Relaxed structures: SrCa4S5

Films of SrCa4S5 with (100) faces were cut to different thicknesses. Each has the bulk's composition, and bare surfaces. Indices refer to the conventional cell of the ordered crystal (C2/m). On the cubic axes of the simpler crystal in which Ca and Sr aren't told apart, (100) is of the type {211}. The in-plane lattice was held at the bulk's, and all atoms relaxed.

SrCa4S5 (C2/m), relaxed in PBEsol:
{"group": "C2/m", "cell": {"a": 13.373, "b": 4.031, "c": 9.883, "beta": 119.48}, "sites": [["Ca", "4i", 0.0989, 0.5, 0.4011], ["Ca", "4i", 0.2003, 0, 0.7966], ["S", "2c", 0, 0, 0.5], ["S", "4i", 0.1048, 0.5, 0.8951], ["S", "4i", 0.203, 0, 0.3071], ["Sr", "2a", 0, 0, 0]]}

The (100) surface of SrCa4S5 (C2/m), 5.8 Å film, relaxed in HSE06:
10
Lattice="9.9961 0 0 0 4.0773 0 0 0 17.7256" pbc="T T F"
S 5.223 2.039 6.695
Ca 0.041 2.039 6.84
S 1.498 0 7.421
Ca 6.44 0 7.736
Sr 3.329 2.039 8.863
S 8.327 2.039 8.863
Ca 0.217 0 9.99
S 5.159 0 10.305
Ca 6.617 2.039 10.885
S 1.434 2.039 11.03

The (100) surface of SrCa4S5 (C2/m), 5.8 Å film, relaxed in PBEsol:
10
Lattice="9.8825 0 0 0 4.0315 0 0 0 17.7256" pbc="T T F"
S 5.161 2.016 6.709
Ca 0.027 2.016 6.841
S 1.487 0 7.442
Ca 6.387 0 7.752
Sr 3.291 2.016 8.863
S 8.232 2.016 8.863
Ca 0.195 0 9.973
S 5.095 0 10.283
Ca 6.555 2.016 10.885
S 1.421 2.016 11.016

The (100) surface of SrCa4S5 (C2/m), 5.8 Å film, relaxed in r2SCAN:
10
Lattice="9.9964 0 0 0 4.0771 0 0 0 17.7256" pbc="T T F"
S 5.226 2.039 6.688
Ca 0.034 2.039 6.829
S 1.496 0 7.431
Ca 6.45 0 7.735
Sr 3.329 2.039 8.863
S 8.327 2.039 8.863
Ca 0.208 0 9.991
S 5.162 0 10.294
Ca 6.623 2.039 10.897
S 1.432 2.039 11.037

The (100) surface of SrCa4S5 (C2/m), 11.6 Å film, relaxed in HSE06:
20
Lattice="9.9961 0 0 0 4.0773 0 0 0 23.5465" pbc="T T F"
S 5.686 2.039 6.522
Ca 9.825 2.039 6.826
S 1.366 0 7.438
Ca 6.639 0 7.871
Sr 3.486 2.039 8.413
S 8.41 2.039 9.024
S 4.991 0 10.047
Ca 0.041 0 10.122
S 1.702 2.039 11.13
Ca 6.638 2.039 11.27
Ca 3.348 0 12.276
S 8.284 0 12.416
Ca 9.945 2.039 13.425
S 4.996 2.039 13.499
S 1.576 0 14.522
Sr 6.5 0 15.134
Ca 3.347 2.039 15.676
S 8.621 2.039 16.109
Ca 0.161 0 16.721
S 4.3 0 17.025

The (100) surface of SrCa4S5 (C2/m), 11.6 Å film, relaxed in PBEsol:
20
Lattice="9.8825 0 0 0 4.0315 0 0 0 23.5465" pbc="T T F"
S 5.665 2.016 6.577
Ca 9.656 2.016 6.861
S 1.324 0 7.485
Ca 6.594 0 7.944
Sr 3.437 2.016 8.437
S 8.32 2.016 9.086
Ca 0.049 0 10.142
S 4.926 0 10.059
S 1.699 2.016 11.133
Ca 6.559 2.016 11.28
Ca 3.314 0 12.266
S 8.174 0 12.413
Ca 9.824 2.016 13.404
S 4.947 2.016 13.487
S 1.553 0 14.461
Sr 6.436 0 15.109
Ca 3.279 2.016 15.603
S 8.549 2.016 16.061
Ca 0.217 0 16.686
S 4.208 0 16.97

The (100) surface of SrCa4S5 (C2/m), 11.6 Å film, relaxed in r2SCAN:
20
Lattice="9.9964 0 0 0 4.0771 0 0 0 23.5465" pbc="T T F"
S 5.695 2.039 6.522
Ca 9.804 2.039 6.816
S 1.353 0 7.441
Ca 6.646 0 7.881
Sr 3.477 2.039 8.412
S 8.409 2.039 9.033
S 4.992 0 10.047
Ca 0.039 0 10.121
S 1.704 2.039 11.128
Ca 6.638 2.039 11.273
Ca 3.348 0 12.273
S 8.283 0 12.418
Ca 9.947 2.039 13.425
S 4.995 2.039 13.499
S 1.577 0 14.513
Sr 6.51 0 15.134
Ca 3.34 2.039 15.666
S 8.634 2.039 16.106
Ca 0.183 0 16.73
S 4.292 0 17.024

The (100) surface of SrCa4S5 (C2/m), 17.5 Å film, relaxed in HSE06:
30
Lattice="9.9961 0 0 0 4.0773 0 0 0 29.3673" pbc="T T F"
S 5.608 2.039 6.502
Ca 9.862 2.039 6.784
S 1.386 0 7.412
Ca 6.607 0 7.816
Sr 3.472 2.039 8.426
S 8.401 2.039 8.945
S 4.99 0 10.045
Ca 0.049 0 10.065
S 1.681 2.039 11.123
Ca 6.63 2.039 11.196
Ca 3.294 0 12.298
S 8.362 0 12.303
Ca 0.031 2.039 13.504
S 4.905 2.039 13.473
S 1.66 0 14.684
Sr 6.658 0 14.684
Ca 3.289 2.039 15.863
S 8.41 2.039 15.895
Ca 0.026 0 17.069
S 4.954 0 17.064
S 1.638 2.039 18.245
Ca 6.685 2.039 18.171
Ca 3.27 0 19.302
S 8.325 0 19.322
S 4.914 2.039 20.422
Sr 9.843 2.039 20.941
Ca 6.709 0 21.551
S 1.933 0 21.955
Ca 3.453 2.039 22.584
S 7.708 2.039 22.865

The (100) surface of SrCa4S5 (C2/m), 17.5 Å film, relaxed in PBEsol:
30
Lattice="9.8825 0 0 0 4.0315 0 0 0 29.3673" pbc="T T F"
S 5.578 2.016 6.594
Ca 9.692 2.016 6.851
S 1.344 0 7.486
Ca 6.556 0 7.926
Sr 3.42 2.016 8.486
S 8.308 2.016 9.04
Ca 0.058 0 10.112
S 4.921 0 10.097
S 1.674 2.016 11.157
Ca 6.55 2.016 11.245
Ca 3.252 0 12.328
S 8.268 0 12.327
Ca 0.032 2.016 13.512
S 4.843 2.016 13.49
S 1.641 0 14.684
Sr 6.582 0 14.684
Ca 3.25 2.016 15.855
S 8.321 2.016 15.877
Ca 0.029 0 17.039
S 4.896 0 17.041
Ca 6.614 2.016 18.123
S 1.607 2.016 18.21
Ca 3.224 0 19.255
S 8.243 0 19.271
S 4.856 2.016 20.328
Sr 9.744 2.016 20.881
Ca 6.608 0 21.442
S 1.937 0 21.881
Ca 3.472 2.016 22.516
S 7.586 2.016 22.773

The (100) surface of SrCa4S5 (C2/m), 17.5 Å film, relaxed in r2SCAN:
30
Lattice="9.9964 0 0 0 4.0771 0 0 0 29.3673" pbc="T T F"
S 5.618 2.039 6.504
Ca 9.841 2.039 6.774
S 1.375 0 7.413
Ca 6.615 0 7.828
Sr 3.464 2.039 8.426
S 8.402 2.039 8.955
S 4.99 0 10.046
Ca 0.05 0 10.064
S 1.683 2.039 11.122
Ca 6.631 2.039 11.2
Ca 3.292 0 12.298
S 8.364 0 12.303
Ca 0.032 2.039 13.504
S 4.901 2.039 13.472
S 1.66 0 14.684
Sr 6.658 0 14.684
Ca 3.288 2.039 15.863
S 8.414 2.039 15.896
Ca 0.027 0 17.069
S 4.951 0 17.064
S 1.636 2.039 18.246
Ca 6.685 2.039 18.168
Ca 3.269 0 19.303
S 8.325 0 19.321
S 4.914 2.039 20.412
Sr 9.852 2.039 20.942
Ca 6.701 0 21.539
S 1.944 0 21.954
Ca 3.475 2.039 22.593
S 7.698 2.039 22.864
